Relaxed structures: Fe2PdNi

In Fe2PdNi, one Fe atom in 16 was replaced by Al, Mn or Ru. All runs used one cell of 32 atoms, in which the atoms and the lattice relaxed.

Al substituting for Fe in Fe2PdNi (I4/mmm), 1 in 16, spin-polarized, relaxed in PBEsol:
{"group": "P-4m2", "cell": {"a": 7.251, "c": 7.337}, "sites": [["Al", "1b", 0.5, 0.5, 0], ["Fe", "1a", 0, 0, 0], ["Fe", "1c", 0.5, 0.5, 0.5], ["Fe", "1d", 0, 0, 0.5], ["Fe", "2g", 0, 0.5, 0.0014], ["Fe", "2g", 0, 0.5, 0.5019], ["Fe", "4h", 0.2435, 0.2435, 0], ["Fe", "4i", 0.2505, 0.2505, 0.5], ["Ni", "4j", 0, 0.2504, 0.7493], ["Ni", "4k", 0.2467, 0.5, 0.252], ["Pd", "4j", 0, 0.2491, 0.2521], ["Pd", "4k", 0.2511, 0.5, 0.753]]}

Mn substituting for Fe in Fe2PdNi (I4/mmm), 1 in 16, spin-polarized, relaxed in PBEsol:
{"group": "P-4m2", "cell": {"a": 7.254, "c": 7.338}, "sites": [["Fe", "1a", 0, 0, 0], ["Fe", "1c", 0.5, 0.5, 0.5], ["Fe", "1d", 0, 0, 0.5], ["Fe", "2g", 0, 0.5, 0.0009], ["Fe", "2g", 0, 0.5, 0.5002], ["Fe", "4h", 0.2455, 0.2455, 0], ["Fe", "4i", 0.2506, 0.2506, 0.5], ["Mn", "1b", 0.5, 0.5, 0], ["Ni", "4j", 0, 0.2497, 0.749], ["Ni", "4k", 0.2489, 0.5, 0.2507], ["Pd", "4j", 0, 0.2498, 0.2515], ["Pd", "4k", 0.249, 0.5, 0.7506]]}

Ru substituting for Fe in Fe2PdNi (I4/mmm), 1 in 16, spin-polarized, relaxed in PBEsol:
{"group": "P-4m2", "cell": {"a": 7.237, "c": 7.39}, "sites": [["Fe", "1a", 0, 0, 0], ["Fe", "1c", 0.5, 0.5, 0.5], ["Fe", "1d", 0, 0, 0.5], ["Fe", "2g", 0, 0.5, 0.4982], ["Fe", "2g", 0, 0.5, 0.9999], ["Fe", "4h", 0.2501, 0.2501, 0], ["Fe", "4i", 0.2489, 0.2489, 0.5], ["Ni", "4j", 0, 0.249, 0.7497], ["Ni", "4k", 0.2508, 0.5, 0.2516], ["Pd", "4j", 0, 0.2501, 0.2496], ["Pd", "4k", 0.2471, 0.5, 0.7466], ["Ru", "1b", 0.5, 0.5, 0]]}
